Relaxed structures from a DFT study of N on O's site in MgAl2O4 (Fd-3m)

They can include metastable forms and reference structures, such as a clean host or a free molecule. Learned potentials proposed many of the starting structures, and made any amorphous part.

A periodic cell (Al52Mg26NO103, charge -1), relaxed in r2SCAN:
182
Lattice="12.1271 4.0424 0 4.0424 0 12.1271 0 -12.1271 4.0424" pbc="T T T"
Al 6.064 2.018 0.005
Mg 9.088 1.011 1.01
O 1.91 -2.123 1.91
O 9.996 -2.128 1.909
O 4.188 0.076 1.897
O 12.236 0.118 1.91
Al 2.023 -4.03 2.022
Al 8.087 -2.02 2.024
Al 6.063 0.006 2.017
Al 12.122 2.028 2.023
O 3.936 -4.142 2.131
O 6.185 -1.915 2.135
O 7.979 -0.111 2.136
O 10.204 2.125 2.133
Mg 7.076 -5.048 3.032
Mg 3.022 -0.976 3.023
Mg 11.108 -0.997 3.027
O 6.179 -8.19 3.931
O 11.998 -5.954 3.912
O 3.935 -5.94 3.931
O 2.132 -4.14 3.931
O 10.209 -4.149 3.922
O 7.979 -1.911 3.938
O 6.178 -0.111 3.938
O 12.005 2.126 3.936
Al 8.084 -8.082 4.042
Al 2.015 -6.057 4.046
Al 10.108 -6.06 4.037
Al 4.041 -4.032 4.042
Al 12.129 -4.034 4.042
Al 6.063 -2.015 4.041
Al 8.081 0.003 4.047
Al 10.098 2.024 4.044
O 4.188 -10.229 4.117
O 1.897 -7.934 4.116
O 4.149 -2.121 4.149
O 12.226 -2.107 4.142
O 9.992 -7.975 4.15
O 8.195 -6.17 4.152
O 5.955 -3.927 4.153
O 1.896 0.076 4.189
O 9.989 0.115 4.157
O 8.186 1.915 4.157
Mg 1.003 -11.121 5.046
Mg 5.06 -7.062 5.05
Mg 9.107 -3.028 5.054
Mg 5.061 1.012 5.063
Mg 13.139 1.019 5.054
O 5.953 -10.221 5.948
O 1.905 -6.171 5.946
O 12.201 -3.893 5.938
O 8.191 -7.974 5.954
O 9.997 -6.173 5.951
O 4.153 -3.931 5.955
O 5.954 -2.13 5.955
O 8.191 0.115 5.959
O 9.99 1.914 5.959
Al 3.979 -10.106 6.062
Al 2.019 -8.144 6.061
Al 10.103 -8.087 6.066
Al 8.09 -6.062 6.063
Al 6.067 -4.04 6.064
Al 4.04 -2.019 6.062
Al 12.132 -2.016 6.057
Al 10.104 0.006 6.069
N 2.115 -10.009 6.158
O 3.974 -8.151 6.192
O 11.996 -8.21 6.174
O 6.183 -5.944 6.173
O 7.982 -4.148 6.17
O 2.134 -1.917 6.184
O 10.21 -1.895 6.175
O 3.937 -0.112 6.179
O 12.016 -0.099 6.176
Mg 7.054 -9.095 7.073
Mg 3.031 -5.071 7.071
Mg 11.151 -5.064 7.061
Mg 7.075 -1.011 7.077
Al 2.018 -10.107 8.023
O 3.974 -9.975 8.016
O 2.15 -8.152 8.015
O 10.205 -8.2 7.978
O 7.983 -5.949 7.974
O 6.185 -4.147 7.973
O 3.937 -1.912 7.976
O 12.016 -1.902 7.977
O 10.215 -0.103 7.98
Al 4.043 -8.083 8.084
Al 12.126 -8.082 8.091
Al 6.069 -6.059 8.09
Al 8.097 -4.043 8.079
Al 10.112 -2.021 8.08
Al 4.043 0.002 8.083
Al 12.13 0.002 8.085
Al 14.154 2.019 8.085
O 5.972 -7.958 8.211
O 4.169 -6.153 8.209
O 12.201 -6.187 8.232
O 10.008 -3.936 8.187
O 8.201 -2.133 8.19
O 5.956 0.112 8.195
O 14.044 0.107 8.196
O 12.241 1.912 8.197
Mg 9.098 -7.071 9.099
Mg 5.054 -3.038 9.091
Mg 13.137 -3.023 9.102
Mg 9.096 1.015 9.105
O 4.167 -7.957 10.012
O 12.226 -7.983 10.017
O 5.966 -6.16 10.007
O 14.032 -6.179 9.996
O 8.201 -3.933 9.991
O 10 -2.134 9.991
O 4.15 0.11 9.99
O 12.242 0.112 9.995
O 14.043 1.913 9.997
Al 8.081 -10.1 10.112
Al 6.067 -8.075 10.112
Al 14.143 -8.08 10.107
Al 4.05 -6.059 10.109
Al 12.13 -6.068 10.107
Al 10.111 -4.045 10.102
Al 8.087 -2.022 10.102
Al 6.065 -0.002 10.106
Al 14.152 0.002 10.107
Al 12.131 2.025 10.106
O 6.178 -9.99 10.227
O 7.98 -8.189 10.229
O 10.207 -5.951 10.229
O 3.935 -4.146 10.222
O 12.015 -4.148 10.221
O 6.176 -1.919 10.204
O 14.26 -1.903 10.222
O 7.978 -0.118 10.207
O 10.228 2.135 10.21
Mg 3.031 -9.094 11.097
Mg 11.109 -9.099 11.128
Mg 7.083 -5.043 11.125
Mg 11.123 -1.015 11.109
Mg 15.16 3.036 11.117
O 7.976 -9.993 12.026
O 6.177 -8.19 12.027
O 14.261 -8.197 12.021
O 3.935 -5.945 12.024
O 12.013 -5.949 12.022
O 10.213 -4.146 12.021
O 7.978 -1.917 12.007
O 6.172 -0.127 11.997
O 14.258 -0.105 12.02
O 12.022 2.135 12.014
Al 6.063 -10.101 12.134
Al 8.083 -8.083 12.141
Al 10.104 -6.058 12.133
Al 4.043 -4.037 12.13
Al 12.127 -4.039 12.126
Al 6.065 -2.016 12.123
Al 14.151 -2.019 12.127
Al 8.09 0.003 12.128
O 4.151 -10.212 12.234
O 9.993 -7.972 12.247
O 8.194 -6.17 12.247
O 5.955 -3.925 12.237
O 14.04 -3.93 12.231
O 4.15 -2.129 12.236
O 12.24 -2.128 12.237
O 10.016 0.102 12.228
Mg 5.056 -7.068 13.145
Mg 13.136 -7.074 13.13
Mg 9.097 -3.02 13.141
O 5.952 -10.215 14.04
O 9.995 -6.17 14.044
O 12.237 -3.93 14.036
Al 4.037 -10.103 14.146
O 8.189 -7.975 14.052
Al 14.149 -4.042 14.143
O 3.925 -8.19 14.25
Al 10.103 -8.085 14.156
Al 8.082 -6.06 14.157
O 14.249 -5.951 14.247
O 12.02 -8.19 14.257
O 6.175 -5.934 14.252
Mg 7.062 -9.104 15.193

A periodic cell (Al52Mg26NO103, charge +1, atomic moments summing to 1.4 μB), relaxed in r2SCAN:
182
Lattice="12.1271 4.0424 0 4.0424 0 12.1271 0 -12.1271 4.0424" pbc="T T T"
Mg 9.095 1.006 1.006
O 1.906 -2.132 1.902
O 9.993 -2.128 1.91
O 4.143 0.138 1.922
O 12.232 0.104 1.904
Al 2.019 -4.039 2.012
Al 8.083 -2.02 2.017
Al 6.081 -0.008 2.023
Al 12.117 2.004 2.022
O 3.929 -4.153 2.127
O 6.166 -1.906 2.126
O 7.977 -0.11 2.129
O 10.204 2.123 2.135
Mg 7.07 -5.05 3.026
Mg 3.024 -1.012 3.022
Mg 11.114 -1.013 3.032
O 6.168 -8.2 3.934
O 3.925 -5.949 3.932
O 11.988 -5.937 3.902
O 2.127 -4.142 3.923
O 10.214 -4.142 3.933
O 7.97 -1.908 3.928
O 6.172 -0.105 3.927
O 12.02 2.133 3.935
Al 8.084 -8.086 4.036
Al 10.088 -6.054 4.031
Al 2.02 -6.037 4.026
Al 4.042 -4.034 4.036
Al 12.124 -4.043 4.036
Al 6.061 -2.019 4.039
Al 8.087 0 4.042
Al 10.106 2.02 4.046
O 10.003 -7.974 4.146
O 8.189 -6.174 4.145
O 5.951 -3.929 4.146
O 4.149 -2.123 4.147
O 1.926 0.139 4.144
O 4.138 -10.208 4.187
O 1.924 -7.977 4.182
O 12.244 -2.134 4.155
O 9.997 0.109 4.154
O 8.198 1.91 4.157
Mg 0.84 -11.273 4.885
Mg 5.054 -7.068 5.042
Mg 9.086 -3.029 5.05
Mg 5.063 1.001 5.064
Mg 13.135 1.01 5.052
O 8.195 -7.973 5.946
O 9.998 -6.174 5.947
O 4.153 -3.923 5.947
O 5.952 -2.125 5.95
N 2.056 -10.172 6.05
O 5.987 -10.21 5.958
O 1.914 -6.118 5.953
O 12.274 -3.938 5.959
O 8.192 0.109 5.953
O 9.995 1.912 5.955
Al 4.148 -10.091 6.093
Al 10.091 -8.091 6.066
Al 2.039 -7.942 6.07
Al 8.084 -6.061 6.058
Al 6.063 -4.038 6.057
Al 4.043 -2.018 6.06
Al 12.112 -1.999 6.06
Al 10.1 0.002 6.062
Al 8.085 2.021 6.065
Al 14.149 4.031 6.085
O 3.909 -8.208 6.167
O 11.99 -8.221 6.18
O 6.169 -5.954 6.169
O 7.972 -4.154 6.169
O 2.127 -1.908 6.168
O 10.217 -1.916 6.167
O 3.927 -0.107 6.176
O 12.01 -0.105 6.171
Mg 7.1 -9.086 7.084
Mg 11.125 -5.058 7.065
Mg 3.044 -5.018 7.084
Mg 7.077 -1.014 7.074
O 2.12 -8.224 7.938
O 3.932 -9.993 7.978
O 10.214 -8.19 7.979
O 7.971 -5.957 7.969
O 6.17 -4.156 7.968
O 3.927 -1.914 7.973
O 12.019 -1.913 7.965
O 10.212 -0.116 7.97
Al 4.056 -8.078 8.094
Al 12.125 -8.085 8.075
Al 6.063 -6.062 8.079
Al 8.086 -4.045 8.08
Al 10.104 -2.027 8.081
Al 4.04 -0.005 8.088
Al 12.119 0.002 8.082
Al 14.14 2.019 8.083
Al 2.053 -10.098 8.205
O 5.948 -7.98 8.185
O 4.14 -6.182 8.182
O 12.277 -6.166 8.181
O 10.002 -3.938 8.187
O 8.198 -2.135 8.191
O 5.951 0.107 8.19
O 14.028 0.114 8.192
O 12.228 1.913 8.19
Mg 9.089 -7.072 9.096
Mg 5.053 -3.034 9.09
Mg 13.129 -3.032 9.091
Mg 9.095 1.01 9.086
O 4.14 -7.98 9.987
O 12.245 -7.967 9.986
O 5.947 -6.176 9.988
O 14.044 -6.17 10.038
O 8.197 -3.937 9.99
O 9.999 -2.135 9.991
O 4.15 0.108 10.003
O 12.225 0.107 9.991
O 14.025 1.905 9.987
Al 6.062 -8.084 10.105
Al 4.037 -6.062 10.101
Al 12.117 -6.062 10.122
Al 10.106 -4.045 10.1
Al 8.089 -2.025 10.102
Al 6.07 -0.008 10.089
Al 14.137 -0.003 10.1
Al 12.119 2.018 10.099
O 6.171 -9.993 10.216
O 7.969 -8.194 10.214
O 10.219 -5.958 10.208
O 3.925 -4.154 10.206
O 12.022 -4.158 10.211
O 6.18 -1.921 10.203
O 14.253 -1.914 10.207
O 7.982 -0.107 10.214
O 10.205 2.129 10.218
Mg 3.041 -9.082 11.144
Mg 11.114 -9.089 11.11
Mg 7.072 -5.056 11.108
Mg 11.106 -1.008 11.117
Mg 15.139 3.013 11.097
O 7.971 -9.994 12.015
O 6.167 -8.195 12.013
O 14.253 -8.198 12.025
O 3.926 -5.955 12.007
O 12.011 -5.955 12.019
O 10.215 -4.156 12.01
O 7.98 -1.912 12.017
O 6.18 -0.136 11.989
O 14.254 -0.112 12.008
O 12.019 2.129 12.012
Al 6.064 -10.107 12.128
Al 8.081 -8.084 12.127
Al 10.101 -6.065 12.127
Al 4.037 -4.044 12.119
Al 12.123 -4.04 12.127
Al 6.067 -2.037 12.114
Al 14.14 -2.019 12.124
Al 8.076 -0.002 12.124
Al 10.12 2.023 12.118
O 4.153 -10.221 12.239
O 9.993 -7.975 12.235
O 8.191 -6.173 12.234
O 5.949 -3.937 12.229
O 14.033 -3.926 12.238
O 4.147 -2.127 12.231
O 12.229 -2.128 12.233
O 9.986 0.12 12.245
Mg 5.052 -7.067 13.129
Mg 13.129 -7.074 13.139
Mg 9.097 -3.037 13.134
O 5.951 -10.219 14.04
O 8.187 -7.976 14.04
O 9.991 -6.175 14.039
O 12.232 -3.927 14.036
Al 4.034 -10.099 14.133
Al 10.099 -8.085 14.145
Al 8.083 -6.063 14.144
Al 14.144 -4.034 14.146
O 14.248 -5.943 14.245
O 3.936 -8.185 14.254
O 12.011 -8.198 14.257
O 6.169 -5.954 14.257
Mg 7.069 -9.1 15.162

A periodic cell (Al52Mg26NO103, charge +3), relaxed in r2SCAN:
182
Lattice="12.1271 4.0424 0 4.0424 0 12.1271 0 -12.1271 4.0424" pbc="T T T"
Mg 9.135 1.017 0.98
O 1.864 -2.149 1.849
O 10.009 -2.155 1.911
O 12.217 0.098 1.889
Al 2.003 -4.053 1.98
Al 8.124 -2.061 2.026
Al 6.293 -0.009 2.03
O 3.631 0.339 2.038
Al 12.084 1.993 1.994
O 3.928 -4.127 2.118
O 6.155 -1.874 2.124
O 8.074 -0.129 2.13
O 10.19 2.117 2.146
Mg 7.067 -5.055 3.036
Mg 3.022 -1.267 3.012
Mg 11.111 -1.018 3.024
O 3.915 -5.938 3.923
O 10.23 -4.154 3.949
O 2.129 -4.102 3.901
O 7.976 -1.91 3.927
O 6.173 -0.094 3.891
O 12.044 2.165 3.911
O 6.141 -8.215 3.955
Al 8.065 -8.088 4.045
Al 2.009 -6.004 4.005
O 12.034 -5.943 3.953
Al 4.053 -4.047 4.038
Al 12.132 -4.038 4.045
Al 6.082 -2.024 4.05
Al 10.105 2.016 4.048
O 9.981 -7.984 4.143
O 8.182 -6.179 4.15
Al 10.093 -6.061 4.051
O 5.954 -3.924 4.148
Al 8.131 -0.01 4.069
O 4.118 -10.209 4.228
O 1.934 -7.966 4.201
O 4.181 -2.129 4.175
O 12.247 -2.124 4.153
O 10.019 0.111 4.165
O 8.2 1.894 4.156
Mg 0.867 -11.326 4.908
Mg 5.042 -7.045 5.034
Mg 9.094 -3.035 5.054
Mg 5.065 1.003 5.063
Mg 13.121 1.019 5.059
O 8.173 -7.976 5.945
O 1.912 -6.045 5.944
O 4.154 -3.91 5.947
O 10 1.925 5.95
O 5.985 -10.268 5.997
Al 10.053 -8.098 6.049
O 9.987 -6.179 5.955
O 12.292 -3.928 5.967
O 5.955 -2.107 5.952
O 8.194 0.112 5.955
Al 4.215 -10.002 6.117
O 3.852 -8.22 6.144
Al 2.018 -7.821 6.057
Al 8.073 -6.054 6.057
Al 6.068 -4.032 6.063
Al 4.051 -2.015 6.079
Al 12.095 -1.97 6.05
Al 10.103 0.012 6.072
O 11.923 -8.219 6.151
O 6.156 -5.95 6.166
O 7.97 -4.149 6.169
O 2.123 -1.864 6.158
O 10.215 -1.909 6.166
O 3.89 -0.089 6.174
O 12.004 -0.086 6.177
N 2.3 -11.185 6.415
Mg 7.115 -9.083 7.107
Mg 3.05 -4.98 7.099
Mg 11.117 -5.046 7.056
Mg 7.092 -1.018 7.08
O 1.977 -11.86 7.731
O 2.105 -8.22 7.889
O 3.947 -9.936 7.986
O 10.186 -8.187 7.98
Al 12.041 -8.064 8.013
O 7.963 -5.954 7.964
O 6.165 -4.15 7.967
O 3.917 -1.906 7.979
O 12.017 -1.905 7.955
O 10.21 -0.116 7.97
Al 4.064 -8.044 8.111
Al 6.062 -6.05 8.073
Al 8.086 -4.046 8.079
Al 10.105 -2.026 8.083
Al 4.059 -0.003 8.122
Al 12.106 0.007 8.091
Al 14.136 2.002 8.127
Al 2.071 -10.015 8.227
O 5.937 -7.973 8.167
O 4.127 -6.179 8.17
O 12.308 -6.163 8.155
O 10.007 -3.939 8.192
O 8.205 -2.141 8.192
O 5.95 0.107 8.177
O 14.014 0.121 8.203
O 12.225 1.924 8.196
Mg 9.068 -7.062 9.096
Mg 5.049 -3.039 9.09
Mg 13.114 -3.015 9.085
Mg 9.095 1.021 9.056
O 12.339 -7.99 9.895
O 4.124 -7.976 9.981
O 5.935 -6.18 9.974
O 14.081 -6.219 10.012
O 8.205 -3.946 9.997
O 10.002 -2.139 10.005
O 4.161 0.106 10.012
O 12.204 0.103 10.005
O 14.007 1.892 10.013
Al 8.083 -10.099 10.106
Al 6.059 -8.081 10.104
Al 4.031 -6.057 10.104
Al 12.118 -6.061 10.099
Al 10.113 -4.053 10.094
Al 8.096 -2.04 10.091
Al 6.067 -0.015 10.058
Al 14.126 -0.016 10.111
Al 12.103 2.009 10.11
O 6.164 -9.989 10.208
O 7.96 -8.192 10.203
O 10.242 -5.98 10.194
O 3.915 -4.159 10.195
O 12.044 -4.177 10.199
O 6.194 -1.929 10.185
O 14.247 -1.926 10.202
O 7.991 -0.107 10.185
O 10.181 2.108 10.238
Al 14.151 -8.082 10.324
Mg 11.135 -9.078 11.085
Mg 7.067 -5.071 11.095
Mg 11.084 -1.008 11.144
Mg 15.127 3.021 11.089
Mg 3.056 -9.083 11.158
O 6.166 -0.133 11.933
O 7.966 -9.988 12.005
O 6.162 -8.191 12.007
O 3.925 -5.966 12.002
O 12.034 -5.989 11.996
O 10.237 -4.176 12
O 7.966 -1.881 12.042
O 14.252 -0.131 12.004
Al 8.02 0.019 12.031
O 11.98 2.103 12.034
Al 6.065 -10.097 12.123
O 14.248 -8.198 12.115
Al 8.079 -8.082 12.116
Al 10.109 -6.081 12.122
Al 4.029 -4.057 12.104
Al 12.137 -4.058 12.124
Al 6.044 -2.053 12.075
Al 14.147 -2.034 12.121
O 4.154 -10.229 12.247
O 10.001 -7.986 12.227
O 8.199 -6.174 12.224
O 5.941 -3.946 12.204
O 14.035 -3.943 12.242
O 4.128 -2.131 12.208
O 12.227 -2.138 12.245
O 9.891 0.089 12.349
Mg 5.049 -7.07 13.129
Mg 9.118 -3.046 13.105
Mg 13.108 -7.059 13.209
O 5.965 -10.223 14.036
O 8.187 -7.971 14.034
O 9.996 -6.179 14.038
O 12.238 -3.949 14.04
Al 10.086 -8.09 14.144
Al 8.088 -6.054 14.129
Al 4.055 -10.102 14.154
O 6.171 -5.947 14.247
Al 14.163 -4.051 14.158
O 3.954 -8.198 14.27
O 11.985 -8.214 14.279
O 14.274 -5.952 14.278
Mg 7.067 -9.084 15.157
Al 10.095 -10.101 16.157

A periodic cell (Al52Mg26NO103, atomic moments summing to 0.7 μB), relaxed in r2SCAN:
182
Lattice="12.1271 4.0424 0 4.0424 0 12.1271 0 -12.1271 4.0424" pbc="T T T"
Mg 9.095 1.006 1.004
O 1.906 -2.125 1.91
O 9.994 -2.131 1.903
O 4.169 0.107 1.913
O 12.234 0.112 1.904
Al 2.022 -4.033 2.012
Al 8.086 -2.022 2.018
Al 6.072 -0.002 2.02
Al 12.119 2.017 2.023
O 3.935 -4.143 2.125
O 6.177 -1.912 2.13
O 7.98 -0.112 2.131
O 10.206 2.126 2.131
Mg 7.076 -5.049 3.027
Mg 3.034 -1.006 3.028
Mg 11.106 -1.002 3.022
O 6.179 -8.193 3.929
O 3.931 -5.943 3.924
O 12.002 -5.94 3.915
O 2.132 -4.139 3.923
O 10.207 -4.145 3.921
O 7.976 -1.913 3.931
O 6.178 -0.113 3.932
O 12.006 2.122 3.935
Al 8.087 -8.082 4.04
Al 10.099 -6.056 4.037
Al 2.015 -6.04 4.021
Al 4.045 -4.035 4.037
Al 12.117 -4.025 4.027
Al 6.065 -2.021 4.041
Al 8.084 -0.002 4.044
Al 10.098 2.016 4.044
O 4.169 -10.212 4.148
O 1.908 -7.937 4.11
O 12.232 -2.111 4.139
O 10 -7.972 4.151
O 8.193 -6.17 4.151
O 5.957 -3.931 4.15
O 4.154 -2.128 4.152
O 1.908 0.068 4.187
O 9.992 0.109 4.154
O 8.191 1.909 4.156
Mg 0.932 -11.131 5.035
Mg 5.067 -7.055 5.039
Mg 9.097 -3.029 5.053
Mg 5.066 0.997 5.069
Mg 13.138 1.013 5.054
O 1.912 -6.16 5.937
O 12.226 -3.906 5.928
O 5.969 -10.215 5.953
Al 2.03 -8.056 5.994
O 8.194 -7.971 5.952
O 10.003 -6.17 5.953
O 4.155 -3.933 5.951
O 5.957 -2.13 5.955
O 8.191 0.109 5.957
O 9.992 1.909 5.958
Al 4.075 -10.091 6.077
Al 10.098 -8.087 6.067
Al 8.09 -6.059 6.064
Al 6.067 -4.039 6.063
Al 4.045 -2.025 6.066
Al 12.121 -2.012 6.053
Al 10.102 0 6.066
Al 14.142 4.021 6.084
N 2.152 -9.996 6.172
O 3.965 -8.163 6.176
O 12.001 -8.208 6.184
O 6.179 -5.947 6.173
O 7.978 -4.149 6.174
O 2.134 -1.925 6.186
O 10.211 -1.906 6.173
O 3.932 -0.117 6.182
O 12.015 -0.106 6.173
Mg 7.08 -9.092 7.078
Mg 3.035 -5.052 7.068
Mg 11.147 -5.056 7.07
Mg 7.076 -1.012 7.079
O 2.12 -8.249 7.92
O 3.965 -9.992 8.004
O 10.205 -8.203 7.979
O 7.977 -5.952 7.974
O 6.175 -4.152 7.976
O 3.937 -1.915 7.981
O 12.022 -1.916 7.969
O 10.217 -0.112 7.978
Al 2.03 -10.174 8.112
Al 4.055 -8.093 8.075
Al 12.116 -8.098 8.1
Al 6.065 -6.063 8.083
Al 8.089 -4.043 8.084
Al 10.108 -2.024 8.082
Al 4.044 -0.004 8.089
Al 12.128 -0.004 8.084
Al 14.152 2.012 8.09
O 5.962 -7.971 8.198
O 4.146 -6.179 8.193
O 12.226 -6.198 8.219
O 10.004 -3.936 8.19
O 8.196 -2.132 8.197
O 5.956 0.111 8.199
O 14.04 0.103 8.194
O 12.239 1.906 8.196
Mg 9.094 -7.073 9.097
Mg 13.141 -3.053 9.073
Mg 5.058 -3.032 9.1
Mg 9.096 1.01 9.098
O 4.144 -7.976 9.989
O 12.231 -7.988 10.013
O 5.951 -6.173 9.996
O 14.038 -6.19 10.007
O 8.195 -3.931 9.995
O 9.998 -2.133 9.994
O 4.152 0.112 10
O 12.237 0.107 9.994
O 14.039 1.904 9.996
Al 8.083 -10.106 10.11
Al 6.063 -8.085 10.106
Al 4.04 -6.067 10.101
Al 12.12 -6.074 10.112
Al 10.107 -4.045 10.102
Al 8.086 -2.018 10.108
Al 6.064 0.007 10.11
Al 14.146 -0.008 10.101
Al 12.129 2.02 10.104
O 6.175 -9.995 10.223
O 7.975 -8.194 10.22
O 10.21 -5.955 10.22
O 3.931 -4.156 10.211
O 12.021 -4.158 10.209
O 6.172 -1.903 10.221
O 14.255 -1.923 10.203
O 7.974 -0.105 10.221
O 10.219 2.132 10.213
Mg 3.034 -9.101 11.116
Mg 11.109 -9.104 11.127
Mg 7.073 -5.051 11.115
Mg 11.117 -1.013 11.113
Mg 15.153 3.029 11.111
O 7.975 -9.995 12.022
O 6.171 -8.193 12.017
O 14.259 -8.204 12.028
O 3.931 -5.955 12.01
O 12.014 -5.954 12.018
O 10.216 -4.149 12.013
O 7.973 -1.904 12.02
O 6.167 -0.095 12.029
O 14.256 -0.116 12.01
O 12.023 2.133 12.014
Al 6.064 -10.105 12.131
Al 8.083 -8.082 12.13
Al 10.103 -6.062 12.127
Al 4.04 -4.042 12.121
Al 12.126 -4.043 12.12
Al 6.061 -2.013 12.129
Al 14.147 -2.026 12.12
Al 8.087 0.009 12.134
Al 10.115 2.022 12.124
O 4.152 -10.218 12.237
O 9.994 -7.974 12.239
O 8.194 -6.171 12.236
O 5.952 -3.924 12.23
O 14.037 -3.934 12.23
O 4.148 -2.128 12.235
O 12.237 -2.132 12.232
O 10.003 0.111 12.236
Mg 5.054 -7.069 13.136
Mg 13.135 -7.075 13.134
Mg 9.098 -3.026 13.133
O 5.951 -10.211 14.04
O 8.193 -7.971 14.04
O 9.996 -6.17 14.038
O 12.235 -3.931 14.03
Al 4.037 -10.1 14.142
Al 10.105 -8.083 14.148
Al 8.084 -6.057 14.144
Al 14.144 -4.041 14.139
O 3.925 -8.188 14.246
O 6.174 -5.937 14.243
O 12.019 -8.194 14.257
O 14.251 -5.951 14.251
Mg 7.076 -9.096 15.163

A periodic cell (Al52Mg26NO103, charge +2, atomic moments summing to 0.7 μB), relaxed in r2SCAN:
182
Lattice="12.1271 4.0424 0 4.0424 0 12.1271 0 -12.1271 4.0424" pbc="T T T"
Mg 9.147 1.023 0.982
O 1.881 -2.136 1.874
O 10.011 -2.145 1.913
O 12.224 0.1 1.893
O 3.575 0.333 1.915
Al 2.011 -4.041 1.992
Al 8.122 -2.048 2.027
Al 6.285 0.006 2.016
Al 12.102 1.996 2.018
O 3.925 -4.14 2.114
O 6.163 -1.862 2.114
O 8.071 -0.114 2.128
O 10.206 2.123 2.148
Mg 7.074 -5.056 3.029
Mg 11.118 -1.015 3.03
Mg 2.894 -1.109 3.115
O 6.166 -8.208 3.946
O 3.915 -5.936 3.922
O 12.023 -5.948 3.934
O 10.227 -4.154 3.943
O 2.124 -4.119 3.907
O 7.97 -1.904 3.925
O 6.169 -0.086 3.879
O 12.027 2.129 3.94
Al 8.086 -8.088 4.042
Al 10.097 -6.063 4.043
Al 2.013 -6.016 4.01
Al 4.043 -4.03 4.023
Al 12.133 -4.046 4.043
Al 6.062 -2.015 4.032
O 8.192 -6.18 4.15
O 5.951 -3.92 4.132
O 4.158 -2.111 4.136
Al 8.125 -0.007 4.066
Al 10.113 2.018 4.058
O 4.18 -10.194 4.157
O 1.939 -7.975 4.199
O 10.006 -7.985 4.155
O 12.248 -2.134 4.156
O 1.913 0.115 4.212
O 10.013 0.104 4.168
O 8.202 1.896 4.157
Mg 0.853 -11.321 4.902
Mg 5.061 -7.032 5.017
Mg 9.089 -3.035 5.047
Mg 5.063 0.998 5.061
Mg 13.123 0.997 5.069
O 8.192 -7.978 5.947
O 1.911 -6.07 5.95
O 4.158 -3.914 5.932
O 5.951 -2.113 5.935
N 2.493 -10.801 6.009
O 5.98 -10.255 5.982
O 10.001 -6.179 5.954
Al 6.069 -4.032 6.049
O 12.292 -3.941 5.963
O 8.188 0.107 5.954
O 9.99 1.91 5.963
Al 4.202 -9.951 6.077
Al 10.09 -8.093 6.077
Al 2.032 -7.855 6.06
Al 8.085 -6.06 6.059
Al 4.043 -2.014 6.066
Al 12.098 -1.989 6.057
Al 10.102 0.002 6.074
Al 14.128 4.022 6.114
O 3.894 -8.166 6.15
O 11.983 -8.226 6.197
O 6.168 -5.95 6.161
O 7.972 -4.154 6.164
O 2.124 -1.917 6.173
O 10.214 -1.921 6.167
O 3.917 -0.106 6.174
O 12.002 -0.106 6.181
Mg 7.116 -9.083 7.101
Mg 11.129 -5.058 7.072
Mg 3.053 -4.987 7.088
Mg 7.078 -1.023 7.074
O 2.107 -8.282 7.877
O 3.944 -9.97 7.972
O 10.208 -8.194 7.99
O 7.968 -5.96 7.966
O 6.164 -4.156 7.958
O 3.922 -1.916 7.972
O 12.02 -1.924 7.963
O 10.21 -0.126 7.973
Al 4.051 -8.067 8.109
Al 12.11 -8.088 8.098
Al 6.061 -6.058 8.069
Al 8.085 -4.051 8.077
Al 10.104 -2.034 8.083
Al 4.032 -0.003 8.081
Al 12.113 -0.006 8.092
Al 14.136 2.011 8.092
Al 2.057 -10.137 8.242
O 5.938 -7.98 8.171
O 4.125 -6.186 8.175
O 12.294 -6.176 8.172
O 10.003 -3.943 8.192
O 8.2 -2.145 8.183
O 5.945 0.108 8.169
O 14.019 0.109 8.201
O 12.222 1.905 8.196
Mg 9.089 -7.066 9.1
Mg 13.131 -3.055 9.077
Mg 5.046 -3.043 9.081
Mg 9.097 1.018 9.059
O 4.128 -7.979 9.981
O 12.227 -7.963 10.006
O 5.937 -6.181 9.974
O 8.195 -3.941 9.993
O 9.992 -2.136 10
Al 6.049 -0.022 10.042
O 4.142 0.105 9.986
O 12.211 0.098 10.006
O 14.016 1.894 9.997
Al 8.082 -10.101 10.108
Al 6.061 -8.083 10.102
O 14.043 -6.167 10.057
Al 4.031 -6.061 10.101
Al 12.113 -6.066 10.132
Al 10.105 -4.047 10.104
Al 8.086 -2.038 10.084
Al 14.131 -0.017 10.101
Al 12.118 2.01 10.098
O 6.168 -9.991 10.204
O 7.965 -8.191 10.205
O 10.22 -5.955 10.214
O 3.92 -4.161 10.197
O 12.024 -4.163 10.214
O 6.187 -1.937 10.177
O 14.248 -1.933 10.199
O 7.983 -0.109 10.173
O 10.204 2.114 10.218
Mg 11.107 -9.093 11.121
Mg 7.066 -5.066 11.098
Mg 11.088 -1.016 11.136
Mg 15.135 3.016 11.083
Mg 3.044 -9.079 11.158
O 6.145 -0.138 11.904
O 7.965 -9.989 12.009
O 6.162 -8.192 12.006
O 14.245 -8.206 12.034
O 3.928 -5.964 12.002
O 12.009 -5.954 12.031
O 10.216 -4.151 12.016
O 7.962 -1.874 12.028
O 14.258 -0.128 12
Al 8.019 0.025 12.023
O 11.998 2.106 12.025
Al 6.059 -10.102 12.118
Al 8.076 -8.08 12.121
Al 10.099 -6.064 12.132
Al 4.034 -4.052 12.108
Al 12.124 -4.045 12.132
Al 6.048 -2.042 12.085
Al 14.147 -2.031 12.12
Al 10.112 2.027 12.094
O 4.153 -10.22 12.237
O 9.987 -7.976 12.241
O 8.189 -6.172 12.231
O 5.945 -3.938 12.213
O 14.032 -3.932 12.248
O 4.134 -2.128 12.219
O 12.231 -2.128 12.248
O 9.908 0.087 12.331
Mg 5.049 -7.071 13.129
Mg 9.094 -3.022 13.123
Mg 13.128 -7.075 13.153
O 5.956 -10.225 14.028
O 8.186 -7.971 14.038
O 9.989 -6.176 14.046
O 12.238 -3.932 14.047
Al 4.045 -10.107 14.138
Al 10.096 -8.083 14.144
Al 8.082 -6.056 14.134
Al 14.159 -4.048 14.155
O 3.95 -8.198 14.266
O 12.006 -8.208 14.269
O 14.263 -5.954 14.263
O 6.166 -5.949 14.25
Mg 7.064 -9.091 15.147
